Relaxed structures: Ga5Al3TeSe7

Biaxial strain was applied to Ga5Al3TeSe7 in the (0001) plane. Positive strain is tensile. Indices refer to the conventional cell of the ordered crystal (P3m1). The atoms and the rest of the lattice relaxed, so that the only stress is the imposed one.

Ga5Al3TeSe7 (P3m1), -0.75% biaxial strain in the (0001) plane, relaxed in r2SCAN+D3(BJ):
{"group": "P3m1", "cell": {"a": 3.763, "c": 32.762}, "sites": [["Al", "1a", 0, 0, 0.0394], ["Al", "1a", 0, 0, 0.5438], ["Al", "1a", 0, 0, 0.9609], ["Ga", "1a", 0, 0, 0.4686], ["Ga", "1b", "1/3", "2/3", 0.2104], ["Ga", "1b", "1/3", "2/3", 0.2846], ["Ga", "1c", "2/3", "1/3", 0.7149], ["Ga", "1c", "2/3", "1/3", 0.7891], ["Se", "1a", 0, 0, 0.1753], ["Se", "1a", 0, 0, 0.3197], ["Se", "1a", 0, 0, 0.6798], ["Se", "1a", 0, 0, 0.8242], ["Se", "1b", "1/3", "2/3", 0.5781], ["Se", "1c", "2/3", "1/3", 0.0739], ["Se", "1c", "2/3", "1/3", 0.9264], ["Te", "1b", "1/3", "2/3", 0.4258]]}

Ga5Al3TeSe7 (P3m1), -0.75% biaxial strain in the (0001) plane, relaxed in rVV10:
{"group": "P3m1", "cell": {"a": 3.845, "c": 32.663}, "sites": [["Al", "1a", 0, 0, 0.0398], ["Al", "1a", 0, 0, 0.5447], ["Al", "1a", 0, 0, 0.9607], ["Ga", "1a", 0, 0, 0.4682], ["Ga", "1b", "1/3", "2/3", 0.2093], ["Ga", "1b", "1/3", "2/3", 0.2851], ["Ga", "1c", "2/3", "1/3", 0.7141], ["Ga", "1c", "2/3", "1/3", 0.79], ["Se", "1a", 0, 0, 0.1732], ["Se", "1a", 0, 0, 0.3213], ["Se", "1a", 0, 0, 0.678], ["Se", "1a", 0, 0, 0.8261], ["Se", "1b", "1/3", "2/3", 0.5795], ["Se", "1c", "2/3", "1/3", 0.0748], ["Se", "1c", "2/3", "1/3", 0.9257], ["Te", "1b", "1/3", "2/3", 0.4245]]}

Ga5Al3TeSe7 (P3m1), -0.75% biaxial strain in the (0001) plane, relaxed in HSE06+D3(BJ):
{"group": "P3m1", "cell": {"a": 3.73, "c": 31.91}, "sites": [["Al", "1a", 0, 0, 0.0403], ["Al", "1a", 0, 0, 0.5444], ["Al", "1a", 0, 0, 0.9603], ["Ga", "1a", 0, 0, 0.4674], ["Ga", "1b", "1/3", "2/3", 0.2099], ["Ga", "1b", "1/3", "2/3", 0.286], ["Ga", "1c", "2/3", "1/3", 0.7137], ["Ga", "1c", "2/3", "1/3", 0.7899], ["Se", "1a", 0, 0, 0.1736], ["Se", "1a", 0, 0, 0.3223], ["Se", "1a", 0, 0, 0.6775], ["Se", "1a", 0, 0, 0.8261], ["Se", "1b", "1/3", "2/3", 0.5798], ["Se", "1c", "2/3", "1/3", 0.0759], ["Se", "1c", "2/3", "1/3", 0.9247], ["Te", "1b", "1/3", "2/3", 0.4232]]}

Ga5Al3TeSe7 (P3m1), -1.5% biaxial strain in the (0001) plane, relaxed in r2SCAN+D3(BJ):
{"group": "P3m1", "cell": {"a": 3.735, "c": 32.897}, "sites": [["Al", "1a", 0, 0, 0.0392], ["Al", "1a", 0, 0, 0.5436], ["Al", "1a", 0, 0, 0.961], ["Ga", "1a", 0, 0, 0.4687], ["Ga", "1b", "1/3", "2/3", 0.2107], ["Ga", "1b", "1/3", "2/3", 0.2845], ["Ga", "1c", "2/3", "1/3", 0.7151], ["Ga", "1c", "2/3", "1/3", 0.7889], ["Se", "1a", 0, 0, 0.1753], ["Se", "1a", 0, 0, 0.3199], ["Se", "1a", 0, 0, 0.6797], ["Se", "1a", 0, 0, 0.8243], ["Se", "1b", "1/3", "2/3", 0.5782], ["Se", "1c", "2/3", "1/3", 0.074], ["Se", "1c", "2/3", "1/3", 0.9262], ["Te", "1b", "1/3", "2/3", 0.4257]]}

Ga5Al3TeSe7 (P3m1), -1.5% biaxial strain in the (0001) plane, relaxed in rVV10:
{"group": "P3m1", "cell": {"a": 3.816, "c": 32.814}, "sites": [["Al", "1a", 0, 0, 0.0396], ["Al", "1a", 0, 0, 0.5444], ["Al", "1a", 0, 0, 0.9609], ["Ga", "1a", 0, 0, 0.4683], ["Ga", "1b", "1/3", "2/3", 0.2095], ["Ga", "1b", "1/3", "2/3", 0.285], ["Ga", "1c", "2/3", "1/3", 0.7144], ["Ga", "1c", "2/3", "1/3", 0.7898], ["Se", "1a", 0, 0, 0.1732], ["Se", "1a", 0, 0, 0.3214], ["Se", "1a", 0, 0, 0.678], ["Se", "1a", 0, 0, 0.8261], ["Se", "1b", "1/3", "2/3", 0.5795], ["Se", "1c", "2/3", "1/3", 0.0749], ["Se", "1c", "2/3", "1/3", 0.9256], ["Te", "1b", "1/3", "2/3", 0.4244]]}

Ga5Al3TeSe7 (P3m1), -1.5% biaxial strain in the (0001) plane, relaxed in HSE06+D3(BJ):
{"group": "P3m1", "cell": {"a": 3.702, "c": 32.036}, "sites": [["Al", "1a", 0, 0, 0.0401], ["Al", "1a", 0, 0, 0.5442], ["Al", "1a", 0, 0, 0.9604], ["Ga", "1a", 0, 0, 0.4674], ["Ga", "1b", "1/3", "2/3", 0.2101], ["Ga", "1b", "1/3", "2/3", 0.2859], ["Ga", "1c", "2/3", "1/3", 0.7139], ["Ga", "1c", "2/3", "1/3", 0.7897], ["Se", "1a", 0, 0, 0.1736], ["Se", "1a", 0, 0, 0.3225], ["Se", "1a", 0, 0, 0.6774], ["Se", "1a", 0, 0, 0.8262], ["Se", "1b", "1/3", "2/3", 0.5798], ["Se", "1c", "2/3", "1/3", 0.076], ["Se", "1c", "2/3", "1/3", 0.9245], ["Te", "1b", "1/3", "2/3", 0.4231]]}

Ga5Al3TeSe7 (P3m1), -2.25% biaxial strain in the (0001) plane, relaxed in r2SCAN+D3(BJ):
{"group": "P3m1", "cell": {"a": 3.707, "c": 33.026}, "sites": [["Al", "1a", 0, 0, 0.0391], ["Al", "1a", 0, 0, 0.5433], ["Al", "1a", 0, 0, 0.9612], ["Ga", "1a", 0, 0, 0.4687], ["Ga", "1b", "1/3", "2/3", 0.211], ["Ga", "1b", "1/3", "2/3", 0.2845], ["Ga", "1c", "2/3", "1/3", 0.7152], ["Ga", "1c", "2/3", "1/3", 0.7887], ["Se", "1a", 0, 0, 0.1754], ["Se", "1a", 0, 0, 0.3202], ["Se", "1a", 0, 0, 0.6795], ["Se", "1a", 0, 0, 0.8243], ["Se", "1b", "1/3", "2/3", 0.5781], ["Se", "1c", "2/3", "1/3", 0.0741], ["Se", "1c", "2/3", "1/3", 0.9261], ["Te", "1b", "1/3", "2/3", 0.4255]]}

Ga5Al3TeSe7 (P3m1), -2.25% biaxial strain in the (0001) plane, relaxed in rVV10:
{"group": "P3m1", "cell": {"a": 3.787, "c": 32.959}, "sites": [["Al", "1a", 0, 0, 0.0395], ["Al", "1a", 0, 0, 0.5442], ["Al", "1a", 0, 0, 0.961], ["Ga", "1a", 0, 0, 0.4684], ["Ga", "1b", "1/3", "2/3", 0.2098], ["Ga", "1b", "1/3", "2/3", 0.2849], ["Ga", "1c", "2/3", "1/3", 0.7145], ["Ga", "1c", "2/3", "1/3", 0.7896], ["Se", "1a", 0, 0, 0.1733], ["Se", "1a", 0, 0, 0.3215], ["Se", "1a", 0, 0, 0.6779], ["Se", "1a", 0, 0, 0.8261], ["Se", "1b", "1/3", "2/3", 0.5795], ["Se", "1c", "2/3", "1/3", 0.075], ["Se", "1c", "2/3", "1/3", 0.9255], ["Te", "1b", "1/3", "2/3", 0.4243]]}

Ga5Al3TeSe7 (P3m1), -2.25% biaxial strain in the (0001) plane, relaxed in HSE06+D3(BJ):
{"group": "P3m1", "cell": {"a": 3.674, "c": 32.157}, "sites": [["Al", "1a", 0, 0, 0.0399], ["Al", "1a", 0, 0, 0.5439], ["Al", "1a", 0, 0, 0.9605], ["Ga", "1a", 0, 0, 0.4675], ["Ga", "1b", "1/3", "2/3", 0.2104], ["Ga", "1b", "1/3", "2/3", 0.2858], ["Ga", "1c", "2/3", "1/3", 0.7141], ["Ga", "1c", "2/3", "1/3", 0.7896], ["Se", "1a", 0, 0, 0.1736], ["Se", "1a", 0, 0, 0.3226], ["Se", "1a", 0, 0, 0.6774], ["Se", "1a", 0, 0, 0.8264], ["Se", "1b", "1/3", "2/3", 0.5799], ["Se", "1c", "2/3", "1/3", 0.0761], ["Se", "1c", "2/3", "1/3", 0.9243], ["Te", "1b", "1/3", "2/3", 0.4229]]}

Ga5Al3TeSe7 (P3m1), -2.25% biaxial strain in the (0001) plane, other dimensions held, relaxed in r2SCAN+D3(BJ):
{"group": "P3m1", "cell": {"a": 3.707, "c": 32.624}, "sites": [["Al", "1a", 0, 0, 0.0394], ["Al", "1a", 0, 0, 0.5439], ["Al", "1a", 0, 0, 0.9607], ["Ga", "1a", 0, 0, 0.4686], ["Ga", "1b", "1/3", "2/3", 0.2103], ["Ga", "1b", "1/3", "2/3", 0.2846], ["Ga", "1c", "2/3", "1/3", 0.7149], ["Ga", "1c", "2/3", "1/3", 0.7892], ["Se", "1a", 0, 0, 0.1744], ["Se", "1a", 0, 0, 0.3206], ["Se", "1a", 0, 0, 0.679], ["Se", "1a", 0, 0, 0.8252], ["Se", "1b", "1/3", "2/3", 0.5791], ["Se", "1c", "2/3", "1/3", 0.0748], ["Se", "1c", "2/3", "1/3", 0.9253], ["Te", "1b", "1/3", "2/3", 0.4249]]}

Ga5Al3TeSe7 (P3m1), -2.25% biaxial strain in the (0001) plane, other dimensions held, relaxed in rVV10:
{"group": "P3m1", "cell": {"a": 3.787, "c": 32.508}, "sites": [["Al", "1a", 0, 0, 0.0399], ["Al", "1a", 0, 0, 0.5447], ["Al", "1a", 0, 0, 0.9606], ["Ga", "1a", 0, 0, 0.4682], ["Ga", "1b", "1/3", "2/3", 0.2093], ["Ga", "1b", "1/3", "2/3", 0.2852], ["Ga", "1c", "2/3", "1/3", 0.7141], ["Ga", "1c", "2/3", "1/3", 0.79], ["Se", "1a", 0, 0, 0.1724], ["Se", "1a", 0, 0, 0.3222], ["Se", "1a", 0, 0, 0.6772], ["Se", "1a", 0, 0, 0.8269], ["Se", "1b", "1/3", "2/3", 0.5804], ["Se", "1c", "2/3", "1/3", 0.0757], ["Se", "1c", "2/3", "1/3", 0.9247], ["Te", "1b", "1/3", "2/3", 0.4235]]}

Ga5Al3TeSe7 (P3m1), -2.25% biaxial strain in the (0001) plane, other dimensions held, relaxed in HSE06+D3(BJ):
{"group": "P3m1", "cell": {"a": 3.674, "c": 31.78}, "sites": [["Al", "1a", 0, 0, 0.0403], ["Al", "1a", 0, 0, 0.5444], ["Al", "1a", 0, 0, 0.9602], ["Ga", "1a", 0, 0, 0.4673], ["Ga", "1b", "1/3", "2/3", 0.2099], ["Ga", "1b", "1/3", "2/3", 0.2861], ["Ga", "1c", "2/3", "1/3", 0.7137], ["Ga", "1c", "2/3", "1/3", 0.7899], ["Se", "1a", 0, 0, 0.1728], ["Se", "1a", 0, 0, 0.3232], ["Se", "1a", 0, 0, 0.6766], ["Se", "1a", 0, 0, 0.827], ["Se", "1b", "1/3", "2/3", 0.5807], ["Se", "1c", "2/3", "1/3", 0.0768], ["Se", "1c", "2/3", "1/3", 0.9237], ["Te", "1b", "1/3", "2/3", 0.4222]]}
